Relaxed structures: ZnSiAs2

In ZnSiAs2, one Si atom in 10 was replaced by Mn, Cu or Au. All runs used one cell of 40 atoms, in which the atoms and the lattice relaxed.

Mn substituting for Si in ZnSiAs2 (I-42d), 1 in 10, spin-polarized, relaxed in r2SCAN:
{"group": "I-4", "cell": {"a": 12.501, "c": 11.034}, "sites": [["As", "8g", 0.0458, 0.854, 0.1266], ["As", "8g", 0.0468, 0.3438, 0.3735], ["As", "8g", 0.0535, 0.3554, 0.8841], ["As", "8g", 0.0545, 0.8464, 0.624], ["As", "8g", 0.2479, 0.2495, 0.1284], ["Mn", "2d", 0, 0.5, 0.75], ["Si", "2a", 0, 0, 0], ["Si", "8g", 0.1005, 0.1986, 0.2506], ["Si", "8g", 0.1029, 0.7014, 0.4955], ["Zn", "2b", 0, 0, 0.5], ["Zn", "2c", 0, 0.5, 0.25], ["Zn", "8g", 0.0968, 0.2042, 0.7532], ["Zn", "8g", 0.1005, 0.7005, 0.0034]]}

Mn substituting for Si in ZnSiAs2 (I-42d), 1 in 10, spin-polarized, relaxed in PBEsol:
{"group": "I-4", "cell": {"a": 12.447, "c": 10.991}, "sites": [["As", "8g", 0.0469, 0.8531, 0.1261], ["As", "8g", 0.0473, 0.3451, 0.3742], ["As", "8g", 0.0522, 0.3582, 0.8803], ["As", "8g", 0.0536, 0.847, 0.6242], ["As", "8g", 0.2482, 0.2495, 0.1283], ["Mn", "2d", 0, 0.5, 0.75], ["Si", "2a", 0, 0, 0], ["Si", "8g", 0.1001, 0.199, 0.2508], ["Si", "8g", 0.1026, 0.701, 0.4963], ["Zn", "2b", 0, 0, 0.5], ["Zn", "2c", 0, 0.5, 0.25], ["Zn", "8g", 0.0967, 0.2043, 0.7534], ["Zn", "8g", 0.1001, 0.7005, 0.002]]}

Mn substituting for Si in ZnSiAs2 (I-42d), 1 in 10, spin-polarized, relaxed in r2SCAN+rVV10:
{"group": "I-4", "cell": {"a": 12.454, "c": 11.002}, "sites": [["As", "8g", 0.0462, 0.854, 0.1267], ["As", "8g", 0.0469, 0.344, 0.3734], ["As", "8g", 0.0531, 0.3556, 0.8843], ["As", "8g", 0.0542, 0.8465, 0.6239], ["As", "8g", 0.248, 0.2493, 0.1284], ["Mn", "2d", 0, 0.5, 0.75], ["Si", "2a", 0, 0, 0], ["Si", "8g", 0.1004, 0.1985, 0.2505], ["Si", "8g", 0.1028, 0.7014, 0.4954], ["Zn", "2b", 0, 0, 0.5], ["Zn", "2c", 0, 0.5, 0.25], ["Zn", "8g", 0.0966, 0.2046, 0.7532], ["Zn", "8g", 0.1007, 0.7006, 0.0037]]}

Cu substituting for Si in ZnSiAs2 (I-42d), 1 in 10, relaxed in r2SCAN:
{"group": "I-4", "cell": {"a": 12.448, "c": 11.056}, "sites": [["As", "8g", 0.0472, 0.3439, 0.3734], ["As", "8g", 0.0475, 0.8544, 0.1271], ["As", "8g", 0.0507, 0.3605, 0.8815], ["As", "8g", 0.0536, 0.8456, 0.6238], ["As", "8g", 0.2471, 0.2485, 0.1276], ["Cu", "2d", 0, 0.5, 0.75], ["Si", "2a", 0, 0, 0], ["Si", "8g", 0.1, 0.1978, 0.2508], ["Si", "8g", 0.1027, 0.6992, 0.4964], ["Zn", "2b", 0, 0, 0.5], ["Zn", "2c", 0, 0.5, 0.25], ["Zn", "8g", 0.0968, 0.2076, 0.7532], ["Zn", "8g", 0.0989, 0.7005, 0.003]]}

Cu substituting for Si in ZnSiAs2 (I-42d), 1 in 10, relaxed in PBEsol:
{"group": "I-4", "cell": {"a": 12.397, "c": 11.042}, "sites": [["As", "8g", 0.0476, 0.3448, 0.3737], ["As", "8g", 0.0487, 0.8541, 0.1274], ["As", "8g", 0.0497, 0.3607, 0.8805], ["As", "8g", 0.0526, 0.8458, 0.6236], ["As", "8g", 0.2479, 0.248, 0.1277], ["Cu", "2d", 0, 0.5, 0.75], ["Si", "2a", 0, 0, 0], ["Si", "8g", 0.0999, 0.1977, 0.2509], ["Si", "8g", 0.103, 0.6989, 0.4965], ["Zn", "2b", 0, 0, 0.5], ["Zn", "2c", 0, 0.5, 0.25], ["Zn", "8g", 0.0966, 0.208, 0.7535], ["Zn", "8g", 0.0987, 0.7009, 0.0031]]}

Cu substituting for Si in ZnSiAs2 (I-42d), 1 in 10, relaxed in r2SCAN+rVV10:
{"group": "I-4", "cell": {"a": 12.404, "c": 11.018}, "sites": [["As", "8g", 0.0473, 0.344, 0.3734], ["As", "8g", 0.0479, 0.8544, 0.1272], ["As", "8g", 0.0505, 0.3604, 0.8813], ["As", "8g", 0.0533, 0.8457, 0.6238], ["As", "8g", 0.2473, 0.2484, 0.1276], ["Cu", "2d", 0, 0.5, 0.75], ["Si", "2a", 0, 0, 0], ["Si", "8g", 0.1, 0.1977, 0.2507], ["Si", "8g", 0.1027, 0.6992, 0.4964], ["Zn", "2b", 0, 0, 0.5], ["Zn", "2c", 0, 0.5, 0.25], ["Zn", "8g", 0.0967, 0.2078, 0.7532], ["Zn", "8g", 0.0989, 0.7005, 0.0031]]}

Au substituting for Si in ZnSiAs2 (I-42d), 1 in 10, relaxed in r2SCAN:
{"group": "I-4", "cell": {"a": 12.481, "c": 11.108}, "sites": [["As", "8g", 0.0468, 0.3429, 0.3717], ["As", "8g", 0.0469, 0.8555, 0.128], ["As", "8g", 0.0519, 0.3533, 0.8909], ["As", "8g", 0.0536, 0.8453, 0.6234], ["As", "8g", 0.2478, 0.7515, 0.8711], ["Au", "2d", 0, 0.5, 0.75], ["Si", "2a", 0, 0, 0], ["Si", "8g", 0.1007, 0.197, 0.2505], ["Si", "8g", 0.1032, 0.7015, 0.4932], ["Zn", "2b", 0, 0, 0.5], ["Zn", "2c", 0, 0.5, 0.25], ["Zn", "8g", 0.096, 0.2078, 0.7536], ["Zn", "8g", 0.1021, 0.7012, 0.0075]]}

Au substituting for Si in ZnSiAs2 (I-42d), 1 in 10, relaxed in PBEsol:
{"group": "I-4", "cell": {"a": 12.432, "c": 11.094}, "sites": [["As", "8g", 0.0471, 0.3438, 0.3718], ["As", "8g", 0.0483, 0.8555, 0.1285], ["As", "8g", 0.0507, 0.3534, 0.8905], ["As", "8g", 0.0526, 0.8456, 0.6232], ["As", "8g", 0.2472, 0.7506, 0.8709], ["Au", "2d", 0, 0.5, 0.75], ["Si", "2a", 0, 0, 0], ["Si", "8g", 0.1006, 0.1968, 0.2505], ["Si", "8g", 0.1035, 0.7013, 0.4932], ["Zn", "2b", 0, 0, 0.5], ["Zn", "2c", 0, 0.5, 0.25], ["Zn", "8g", 0.0956, 0.2085, 0.7537], ["Zn", "8g", 0.1024, 0.7017, 0.0079]]}

Au substituting for Si in ZnSiAs2 (I-42d), 1 in 10, relaxed in r2SCAN+rVV10:
{"group": "I-4", "cell": {"a": 12.434, "c": 11.074}, "sites": [["As", "8g", 0.0468, 0.343, 0.3716], ["As", "8g", 0.0475, 0.8556, 0.1283], ["As", "8g", 0.0515, 0.3533, 0.8912], ["As", "8g", 0.0532, 0.8453, 0.6233], ["As", "8g", 0.2475, 0.7512, 0.871], ["Au", "2d", 0, 0.5, 0.75], ["Si", "2a", 0, 0, 0], ["Si", "8g", 0.1006, 0.1967, 0.2504], ["Si", "8g", 0.1033, 0.7015, 0.4931], ["Zn", "2b", 0, 0, 0.5], ["Zn", "2c", 0, 0.5, 0.25], ["Zn", "8g", 0.0958, 0.2083, 0.7536], ["Zn", "8g", 0.1023, 0.7014, 0.0079]]}
